Crystal record: AsGa4AlN6 (P3m1)

This crystal was modelled from InGa4AlN6 (P3m1; itself made from GaN by substitution) by replacing In by Y, then replacing Y by As.

Structure relaxed by PBE in the program VASP. Also run on that structure: the hybrid HSE06@PBE (GPAW). Relaxed separately: the machine-learned potential PET-MAD-S 1.6.

Computing times, on virtual CPUs of a shared server
Method | k-points | One run
PBE (VASP) | 12×12×2 | not given
r2SCAN (VASP) | 12×12×2 | not given
HSE06@PBE (GPAW) | 7×7×1 | 1.9 min on 4 CPUs
PET-MAD-S 1.6 | n/a | under 1 s on 1 CPU
One run is the wall time to compute the 12-atom cell from scratch, at fixed geometry with those k-points, plus any analysis of its bands, orbitals and charges, which differs between methods.

A machine-learned potential finds that this structure, once disturbed, distorts and gains at least 47 meV per atom. The HSE06@PBE k-mesh misses a band edge, which was reached by a step of 0.08 eV along the PBE bands.

Trigonal, P3m1 (No. 156), with a = 3.221 Å, c = 16.367 Å
N 1b (1/3, 2/3, 0.2779), 1a (0, 0, 0.1176), 1b (1/3, 2/3, 0.6499), 1a (0, 0, 0.4376), 1b (1/3, 2/3, 0.9676), 1a (0, 0, 0.8079)
Al 1a (0, 0, 0.9990)
Ga 1b (1/3, 2/3, 0.1545), 1a (0, 0, 0.3142), 1a (0, 0, 0.6839), 1b (1/3, 2/3, 0.8439)
As 1b (1/3, 2/3, 0.4960)

Al has 4 N at 1.93 to 1.94 Å; Ga has 4 N at 1.94 to 2.03 Å; As has 4 N at 2.09 to 2.52 Å.

At 0 K, PET-MAD-S 1.6 finds it unstable, with imaginary vibration at the zone centre (down to 32i cm⁻¹).

Property | PBE | HSE06@PBE | PET-MAD-S 1.6
Band gap (eV) | 0.21 | 0.75 | n/a
Formation energy (eV/atom) | −0.327 | n/a | −0.504
Volume per atom (Å³) | 12.25 | n/a | 11.88